Crystal record: AlB3Sb3As (R3m)

This crystal was derived from BP (F-43m) by replacing 25% of the B by Al in an ordered pattern, then replacing P by Sb, then replacing 25% of the Sb by As in an ordered pattern.

How was it computed?
Structure relaxed by PBEsol in the program VASP. Also run on that structure: the hybrid HSE06 (PySCF). Relaxed separately: the machine-learned potential PET-OMAD-S+D3(BJ).

Computing times, on virtual CPUs of a shared server
Method | k-points | One run
PBEsol (VASP) | 5×5×5 | not given
r2SCAN (VASP) | 5×5×5 | not given
HSE06 (PySCF) | 3×3×3 | 8.3 min on 1 CPU
PET-OMAD-S+D3(BJ) | n/a | under 1 s on 1 CPU
One run is the wall time to compute the 8-atom cell from scratch, at fixed geometry with those k-points, plus any analysis of its bands, orbitals and charges, which differs between methods.

Where are the atoms?
The crystal is trigonal (R3m). Its primitive cell in fractional coordinates:
a, b, c = 5.373, 5.373, 5.373 Å; α, β, γ = 90.45°, 89.55°, 90.45°
Al 0.0172 0.9828 0.0172
B 0.0079 0.5098 0.4902
B 0.4902 0.9921 0.4902
B 0.4902 0.5098 0.0079
As 0.2701 0.7299 0.2701
Sb 0.259 0.2673 0.7327
Sb 0.7327 0.741 0.7327
Sb 0.7327 0.2673 0.259

Al has 1 As at 2.37 and 3 Sb at 2.52 Å; B has 1 As at 2.18 and 3 Sb at 2.30 to 2.32 Å.

What does the calculation predict?
Method | Band gap (eV) | Formation energy (eV/atom) | Volume per atom (Å³) | Bulk modulus (GPa)
PBEsol | 0.00 | 0.373 | 19.39 | n/a
HSE06 | 0.50 | n/a | n/a | n/a
PET-OMAD-S+D3(BJ) | n/a | 0.366 | 18.76 | 90

It has no band gap in PBEsol.

What is known of its stability?
At 0 K, PET-OMAD-S+D3(BJ) finds no imaginary vibration in a supercell of 64 atoms. In PBEsol it is unstable against its elements.